Relaxed structures: Be3CdZn3S7

One point defect at a time was put into Be3CdZn3S7: Be vacancy (site 1 of 3); S vacancy (site 6 of 7). The perfect cell has 42 atoms. Its lattice was held, and the atoms relaxed.

Be3CdZn3S7 (R3m), relaxed in r2SCAN+D4:
{"group": "R3m", "cell": {"a": 3.674, "c": 64.219}, "sites": [["Be", "3a", 0, 0, 0.4315], ["Be", "3a", 0, 0, 0.5657], ["Be", "3a", 0, 0, 0.8566], ["Cd", "3a", 0, 0, 0.2839], ["S", "3a", 0, 0, 0.0386], ["S", "3a", 0, 0, 0.1799], ["S", "3a", 0, 0, 0.3226], ["S", "3a", 0, 0, 0.4638], ["S", "3a", 0, 0, 0.598], ["S", "3a", 0, 0, 0.7549], ["S", "3a", 0, 0, 0.8891], ["Zn", "3a", 0, 0, 0.0029], ["Zn", "3a", 0, 0, 0.144], ["Zn", "3a", 0, 0, 0.7189]]}

A neutral Be vacancy (site 1 of 3) in Be3CdZn3S7 (R3m), 42-atom cell, spin-polarized, relaxed in r2SCAN:
41
Lattice="0 -6.3893 0 5.5333 -3.1947 0 1.8444 1.0649 21.477" pbc="T T T"
S 1.845 -5.324 0.686
S 5.534 -5.324 0.708
S 3.69 -2.129 0.686
Cd 1.845 -5.325 3.174
Cd 5.534 -5.324 3.196
Cd 3.689 -2.129 3.174
S 5.534 -7.46 4.427
S 3.684 -4.257 4.427
S 1.85 -1.062 4.43
Be 5.533 -7.456 6.516
Be 3.687 -4.259 6.516
Be 1.846 -1.064 6.518
S 3.691 -6.388 7.153
S 1.844 -3.197 7.153
S 5.531 -3.194 7.153
Be 3.684 -6.392 9.261
Be 1.844 -3.189 9.261
Be 5.538 -3.198 9.261
S 1.844 -5.334 9.894
S 5.542 -5.32 9.895
S 3.681 -2.125 9.894
Zn 1.844 -5.393 12.236
Zn 5.59 -5.292 12.237
Zn 3.629 -2.096 12.236
S 5.532 -7.455 13.022
S 3.688 -4.26 13.022
S 1.843 -1.066 13.2
Be 5.532 -7.454 15.111
Be 3.688 -4.26 15.111
S 3.943 -6.242 15.814
S 1.844 -3.49 15.814
S 5.277 -3.047 15.814
Zn 3.701 -6.382 18.067
Zn 1.845 -3.207 18.067
Zn 5.523 -3.188 18.067
S 1.845 -5.345 18.98
S 5.552 -5.314 18.981
S 3.671 -2.119 18.98
Zn 1.845 -5.332 21.274
Zn 5.541 -5.32 21.274
Zn 3.683 -2.125 21.274

A neutral Be vacancy (site 1 of 3) in Be3CdZn3S7 (R3m), 42-atom cell, spin-polarized, relaxed in PBEsol:
41
Lattice="0 -6.3467 0 5.4964 -3.1733 0 1.8321 1.0578 21.3163" pbc="T T T"
S 1.831 -5.29 0.684
S 5.495 -5.289 0.706
S 3.663 -2.116 0.684
Cd 1.833 -5.29 3.149
Cd 3.664 -2.115 3.149
Cd 5.498 -5.288 3.17
S 5.497 -7.41 4.395
S 3.66 -4.228 4.395
S 1.838 -1.055 4.399
Be 5.496 -7.406 6.477
Be 3.663 -4.231 6.477
Be 1.833 -1.057 6.481
S 3.667 -6.345 7.099
S 1.831 -3.176 7.099
S 5.493 -3.173 7.099
Be 3.661 -6.349 9.203
Be 1.832 -3.17 9.203
Be 5.499 -3.175 9.203
S 1.832 -5.301 9.82
S 5.506 -5.284 9.819
S 3.654 -2.11 9.82
Zn 1.833 -5.371 12.152
Zn 5.569 -5.247 12.152
Zn 3.593 -2.074 12.152
S 5.497 -7.404 12.922
S 3.665 -4.231 12.922
S 1.833 -1.057 13.163
Be 5.498 -7.404 15.005
Be 3.665 -4.23 15.005
S 3.899 -6.211 15.673
S 1.833 -3.442 15.672
S 5.264 -3.038 15.672
Zn 3.674 -6.341 17.913
Zn 1.832 -3.186 17.913
Zn 5.486 -3.167 17.913
S 1.832 -5.309 18.83
S 5.513 -5.279 18.83
S 3.647 -2.106 18.83
Zn 1.831 -5.297 21.11
Zn 5.502 -5.286 21.109
Zn 3.656 -2.112 21.11

A neutral Be vacancy (site 1 of 3) in Be3CdZn3S7 (R3m), 42-atom cell, spin-polarized, relaxed in r2SCAN+D4:
41
Lattice="0 -6.3633 0 5.5108 -3.1816 0 1.8369 1.0605 21.4062" pbc="T T T"
S 1.837 -5.303 0.682
S 5.511 -5.303 0.702
S 3.674 -2.121 0.682
Cd 1.837 -5.303 3.161
Cd 5.512 -5.302 3.181
Cd 3.674 -2.12 3.161
S 5.511 -7.429 4.416
S 3.67 -4.239 4.416
S 1.842 -1.058 4.42
Be 5.511 -7.425 6.5
Be 3.673 -4.242 6.5
Be 1.838 -1.06 6.503
S 3.677 -6.362 7.134
S 1.836 -3.184 7.134
S 5.508 -3.181 7.134
Be 3.67 -6.366 9.237
Be 1.837 -3.177 9.237
Be 5.515 -3.184 9.237
S 1.837 -5.314 9.866
S 5.52 -5.297 9.867
S 3.664 -2.116 9.866
Zn 1.837 -5.376 12.2
Zn 5.574 -5.266 12.201
Zn 3.61 -2.084 12.2
S 5.511 -7.424 12.978
S 3.674 -4.242 12.978
S 1.837 -1.061 13.186
Be 5.511 -7.424 15.061
Be 3.674 -4.242 15.061
S 3.912 -6.226 15.75
S 1.837 -3.458 15.75
S 5.272 -3.044 15.75
Zn 3.682 -6.359 17.997
Zn 1.837 -3.191 17.997
Zn 5.503 -3.177 17.997
S 1.837 -5.321 18.913
S 5.527 -5.294 18.913
S 3.658 -2.112 18.913
Zn 1.837 -5.31 21.198
Zn 5.517 -5.299 21.198
Zn 3.668 -2.118 21.198

A neutral S vacancy (site 6 of 7) in Be3CdZn3S7 (R3m), 42-atom cell, relaxed in r2SCAN:
41
Lattice="0 -6.3893 0 5.5333 -3.1947 0 1.8444 1.0649 21.477" pbc="T T T"
S 1.839 -5.328 0.774
S 5.539 -5.328 0.773
S 3.689 -2.123 0.773
Cd 2.257 -5.086 3.339
Cd 5.121 -5.086 3.338
Cd 3.689 -2.606 3.338
S 5.533 -7.454 4.267
S 1.845 -1.065 4.267
Be 5.533 -7.454 6.304
Be 1.844 -1.065 6.304
Be 3.689 -4.26 6.772
S 3.689 -6.362 7.042
S 1.868 -3.208 7.042
S 5.51 -3.208 7.042
Be 3.689 -6.396 9.183
Be 1.839 -3.191 9.183
Be 5.539 -3.191 9.183
S 1.843 -5.325 9.824
S 5.535 -5.325 9.824
S 3.689 -2.128 9.824
Zn 1.844 -5.325 12.186
Zn 5.534 -5.325 12.186
Zn 3.689 -2.129 12.186
S 5.533 -7.454 13.044
S 3.689 -4.26 13.041
S 1.844 -1.065 13.044
Be 5.533 -7.454 15.17
Be 3.689 -4.259 15.168
Be 1.844 -1.065 15.17
S 3.689 -6.389 15.8
S 1.845 -3.195 15.8
S 5.533 -3.195 15.801
Zn 3.689 -6.389 18.163
Zn 1.844 -3.195 18.163
Zn 5.533 -3.195 18.165
S 1.845 -5.324 19.028
S 5.533 -5.326 19.028
S 3.688 -2.129 19.028
Zn 5.533 -5.311 21.379
Zn 3.7 -2.137 21.379
Zn 7.366 -2.136 21.379

A neutral S vacancy (site 6 of 7) in Be3CdZn3S7 (R3m), 42-atom cell, relaxed in PBEsol:
41
Lattice="0 -6.3467 0 5.4964 -3.1733 0 1.8321 1.0578 21.3163" pbc="T T T"
S 1.828 -5.291 0.794
S 5.5 -5.291 0.794
S 3.664 -2.111 0.794
Cd 2.241 -5.053 3.335
Cd 5.088 -5.053 3.335
Cd 3.664 -2.588 3.335
S 5.496 -7.405 4.229
S 1.832 -1.058 4.229
Be 5.496 -7.405 6.267
Be 1.832 -1.058 6.267
Be 3.664 -4.231 6.644
S 3.664 -6.326 6.973
S 1.85 -3.184 6.973
S 5.479 -3.184 6.973
Be 3.664 -6.347 9.104
Be 1.832 -3.173 9.104
Be 5.496 -3.173 9.104
S 1.83 -5.29 9.734
S 5.498 -5.29 9.735
S 3.664 -2.113 9.735
Zn 1.831 -5.29 12.081
Zn 5.497 -5.29 12.081
Zn 3.664 -2.114 12.081
S 5.496 -7.405 12.945
S 3.664 -4.231 12.942
S 1.832 -1.058 12.945
Be 5.497 -7.405 15.059
Be 3.665 -4.231 15.058
Be 1.832 -1.058 15.059
S 3.664 -6.346 15.68
S 1.833 -3.173 15.68
S 5.496 -3.173 15.682
Zn 3.664 -6.346 18.028
Zn 1.832 -3.173 18.028
Zn 5.496 -3.173 18.031
S 1.834 -5.288 18.899
S 5.497 -5.291 18.899
S 3.663 -2.114 18.899
Zn 5.497 -5.276 21.234
Zn 3.676 -2.122 21.234
Zn 7.317 -2.122 21.234

A neutral S vacancy (site 6 of 7) in Be3CdZn3S7 (R3m), 42-atom cell, relaxed in r2SCAN+D4:
41
Lattice="0 -6.3633 0 5.5108 -3.1816 0 1.8369 1.0605 21.4062" pbc="T T T"
S 1.83 -5.307 0.779
S 5.517 -5.307 0.779
S 3.674 -2.114 0.779
Cd 2.25 -5.064 3.334
Cd 5.098 -5.064 3.334
Cd 3.674 -2.598 3.334
S 5.511 -7.424 4.252
S 1.837 -1.06 4.252
Be 5.511 -7.424 6.284
Be 1.837 -1.06 6.284
Be 3.674 -4.242 6.73
S 3.674 -6.338 7.014
S 1.859 -3.194 7.014
S 5.489 -3.194 7.014
Be 3.674 -6.368 9.149
Be 1.833 -3.179 9.149
Be 5.515 -3.179 9.149
S 1.835 -5.304 9.788
S 5.513 -5.304 9.788
S 3.674 -2.119 9.788
Zn 1.836 -5.303 12.141
Zn 5.512 -5.303 12.141
Zn 3.674 -2.12 12.141
S 5.511 -7.424 13.001
S 3.674 -4.242 12.999
S 1.837 -1.061 13.001
Be 5.511 -7.424 15.121
Be 3.674 -4.242 15.12
Be 1.837 -1.06 15.121
S 3.674 -6.363 15.748
S 1.837 -3.182 15.748
S 5.511 -3.182 15.749
Zn 3.674 -6.363 18.102
Zn 1.837 -3.182 18.102
Zn 5.51 -3.182 18.104
S 1.838 -5.302 18.969
S 5.511 -5.304 18.969
S 3.673 -2.12 18.969
Zn 5.511 -5.289 21.311
Zn 3.686 -2.128 21.311
Zn 7.336 -2.128 21.311
